Crystal record: Li2BaTiO4 (I-42m)

The starting structure is a calculated one from the Alexandria database (agm004773455).

We optimised the atoms and lattice with plane-wave HSE06 in our DFT code, keeping the symmetry. For comparison we relaxed it with r2SCAN (our DFT code) and PBEsol+U (VASP; U = 4.2 eV on Ti d).

Computing times, on virtual CPUs of a shared AMD EPYC server
Method | k-points | One run
HSE06 (our DFT code) | 6×6×6 | 50 s on 2 CPUs
HSE06 (VASP) | 3×3×3 | not given
r2SCAN (our DFT code) | 6×6×6 | 32 s on 1 CPU
PBEsol+U (VASP) | 6×6×6 | not given
rSCAN (GPAW) | 6×6×6 | not given
MGGAC (VASP) | 6×6×6 | not given
DD-RSH-CAM (VASP) | 3×3×3 | not given
RPA@r2SCAN (VASP) | n/a | not given
HSE06+BSE (VASP) | 6×6×6 | not given
One run is the wall time to compute the 8-atom cell from scratch, at fixed geometry with those k-points, plus any analysis of its bands, orbitals and charges, which differs between methods. One run of DD-RSH-CAM (VASP) leaves out the run for its permittivity. Semilocal runs correct the energies, forces and stresses of HSE06 (VASP) for a coarse k-mesh, and a single run's time leaves them out. The time of a method with +BSE in its name includes its semilocal bands and screening, but not the run whose gap it borrows. The RPA's time for a cell covers about twenty starts of its program, on the primitive cell and several k-meshes, which count as one run.

data_Li2BaTiO4
_symmetry_space_group_name_H-M 'I-42m'
_symmetry_Int_Tables_number 121
_cell_length_a 5.428
_cell_length_b 5.428
_cell_length_c 7.198
_cell_angle_alpha 90
_cell_angle_beta 90
_cell_angle_gamma 90
loop_
_atom_site_label
_atom_site_fract_x
_atom_site_fract_y
_atom_site_fract_z
Li1 0 0.5 0.25
O1 0.1896 0.1896 0.3489
Ti1 0 0 0.5
Ba1 0 0 0

Ba has 8 O at 2.62 to 2.90 Å; Li has 4 O at 2.10 Å; Ti has 4 O at 1.82 Å.

Property | HSE06 | r2SCAN | PBEsol+U
Band gap (eV) | 6.12 | 5.09 | 4.39
Formation energy (eV/atom) | −2.747 | −2.870 | n/a
Volume per atom (Å³) | 13.25 | 13.29 | 13.22
Mean static permittivity | n/a | n/a | 11.2
Bulk modulus (GPa) | n/a | n/a | 80
Harmonic-mean electron mass (m_e) | n/a | n/a | 1.163

In HSE06 the gap is indirect. PBEsol in our DFT code disagrees on the harmonic-mean electron mass, giving 1.564 m_e. The hybrid DD-RSH-CAM in the program VASP disagrees on the band gap, giving 7.70 eV. Excitons were added by the Bethe-Salpeter equation (HSE06+BSE, in VASP), on PBEsol bands moved rigidly to the gap of HSE06. In tests, such excitons' binding energies lay up to 35% above those of published calculations. The ions are held still. In a polar crystal their screening weakens the real binding, at times severalfold if it is well under 1 eV. The equation's k-mesh and limited bands can put its refractive index 5% off, or 10% near the absorption edge. HSE06's gap is often 1 to 3 eV too narrow in a wide-gap crystal, and about 1 eV in a thin film, which puts the excitons too low by as much, and an index up to 15% too high. In HSE06+BSE, the lowest direct exciton's binding energy is 1.56 eV, the lowest bright exciton's energy is 5.02 eV and the mean refractive index at 589 nm is 1.98. The binding energy counts from the smallest direct gap, and that exciton is dark or weak.

At 0 K, HSE06 finds no imaginary vibration at the zone centre. The RPA's numerical error is about 5 meV per atom in a crystal with a clear gap and 15 in one without, or at times three times that, so it doesn't resolve smaller differences. In RPA@r2SCAN (VASP), at the HSE06 geometry, this crystal's formation energy from the elements is −2.841 eV/atom.